Computed properties of Ba2CaB2Se5S (P1)

This crystal was derived from Ba2CaB2S6 (C2/m) by replacing 83.3% of the S by Se in an ordered pattern.

Method
We optimised the atoms and lattice with plane-wave HSE06 in VASP. For comparison we relaxed it with r2SCAN (VASP) and the machine-learned potential PET-OMAD-S.

Computing times, on virtual CPUs of a shared Intel Xeon server
Method | k-points | One run
HSE06 (VASP) | 3×3×2 | not given
r2SCAN (VASP) | 5×5×4 | not given
GLLB-SC (GPAW) | 5×5×4 | 8 min on 2 CPUs
r2SCAN-L (VASP) | 5×5×4 | not given
M08-SO (VASP) | 3×3×2 | not given
PET-OMAD-S | n/a | under 1 s on 1 CPU
One run is the wall time to compute the 11-atom cell from scratch, at fixed geometry with those k-points, plus any analysis of its bands, orbitals and charges, which differs between methods. Semilocal runs correct the energies, forces and stresses of HSE06 (VASP) for a coarse k-mesh, and a single run's time leaves them out.

The formation energy's elemental references include the S8 molecule. The HSE06 k-mesh is coarse, which can put its gap about 0.05 eV off.

Properties
Property | HSE06 | r2SCAN | PET-OMAD-S
Band gap (eV) | 2.68 | 2.15 | n/a
Formation energy (eV/atom) | −1.336 | −1.411 | −1.177
Volume per atom (Å³) | 27.16 | 27.11 | 25.98
Bulk modulus (GPa) | n/a | n/a | 36

In HSE06 the gap is nearly direct. M08-SO typically makes a semiconductor's gap 1.7 eV too wide. The hybrid M08-SO in the program VASP disagrees on the band gap, giving 4.42 eV. GLLB-SC in the program GPAW disagrees on the band gap, giving 3.44 eV.

Stability
At 0 K, PET-OMAD-S finds no imaginary vibration in a supercell of 44 atoms.

Structure
data_Ba2CaB2Se5S
_symmetry_space_group_name_H-M 'P1'
_symmetry_Int_Tables_number 1
_cell_length_a 6.816
_cell_length_b 6.867
_cell_length_c 8.29
_cell_angle_alpha 65.94
_cell_angle_beta 66.28
_cell_angle_gamma 60.69
loop_
_atom_site_label
_atom_site_fract_x
_atom_site_fract_y
_atom_site_fract_z
B1 0.4536 0.3374 0.75
B2 0.5509 0.6692 0.2508
Se1 0.2797 0.6042 0.848
Se2 0.7357 0.401 0.1517
Se3 0.7921 0.2015 0.6937
Se4 0.2109 0.7928 0.3051
S1 0.685 0.8044 0.2967
Se5 0.3001 0.1993 0.7015
Ca1 0.9881 0.9973 0.0079
Ba1 0.2142 0.2901 0.2904
Ba2 0.7897 0.7029 0.7041